Relaxed structures: Ag2In2Sn

Biaxial strain was applied to Ag2In2Sn in the (100) plane. Positive strain is tensile. Indices refer to the conventional cell of the ordered crystal (Cm). The atoms and the rest of the lattice relaxed, so that the only stress is the imposed one.

Ag2In2Sn (Cm), unstable to distortion according to a learned potential, relaxed in PBEsol (VASP):
{"group": "Cm", "cell": {"a": 9.708, "b": 4.289, "c": 6.76, "beta": 130.22}, "sites": [["Ag", "2a", 0.1943, 0, 0.7861], ["Ag", "2a", 0.404, 0, 0.6085], ["In", "2a", 0.1059, 0.5, 0.4248], ["In", "2a", 0.3025, 0.5, 0.2064], ["Sn", "2a", 0.4933, 0.5, 0.9743]]}

Ag2In2Sn (Cm), -1% biaxial strain in the (100) plane, relaxed in PBEsol (VASP):
{"group": "Cm", "cell": {"a": 9.682, "b": 4.247, "c": 6.692, "beta": 128.65}, "sites": [["Ag", "2a", 0.1954, 0, 0.7882], ["Ag", "2a", 0.4032, 0, 0.6064], ["In", "2a", 0.1082, 0.5, 0.4277], ["In", "2a", 0.3021, 0.5, 0.206], ["Sn", "2a", 0.4911, 0.5, 0.9716]]}

Ag2In2Sn (Cm), +1% biaxial strain in the (100) plane, relaxed in PBEsol (VASP):
{"group": "Cm", "cell": {"a": 9.788, "b": 4.332, "c": 6.827, "beta": 132.36}, "sites": [["Ag", "2a", 0.1944, 0, 0.7857], ["Ag", "2a", 0.404, 0, 0.6095], ["In", "2a", 0.1019, 0.5, 0.4193], ["In", "2a", 0.3024, 0.5, 0.2055], ["Sn", "2a", 0.4973, 0.5, 0.9799]]}

Ag2In2Sn (Cm), +2% biaxial strain in the (100) plane, relaxed in PBEsol (VASP):
{"group": "Cm", "cell": {"a": 9.813, "b": 4.375, "c": 6.895, "beta": 133.46}, "sites": [["Ag", "2a", 0.1946, 0, 0.7852], ["Ag", "2a", 0.4039, 0, 0.6104], ["In", "2a", 0.0999, 0.5, 0.4171], ["In", "2a", 0.3022, 0.5, 0.2047], ["Sn", "2a", 0.4993, 0.5, 0.9826]]}

Ag2In2Sn (Cm), +2% biaxial strain in the (100) plane, other dimensions held, relaxed in PBEsol (VASP):
{"group": "Cm", "cell": {"a": 9.792, "b": 4.375, "c": 6.894, "beta": 130.8}, "sites": [["Ag", "2a", 0.1919, 0, 0.7811], ["Ag", "2a", 0.4057, 0, 0.6131], ["In", "2a", 0.1054, 0.5, 0.4254], ["In", "2a", 0.3027, 0.5, 0.2067], ["Sn", "2a", 0.4943, 0.5, 0.9737]]}
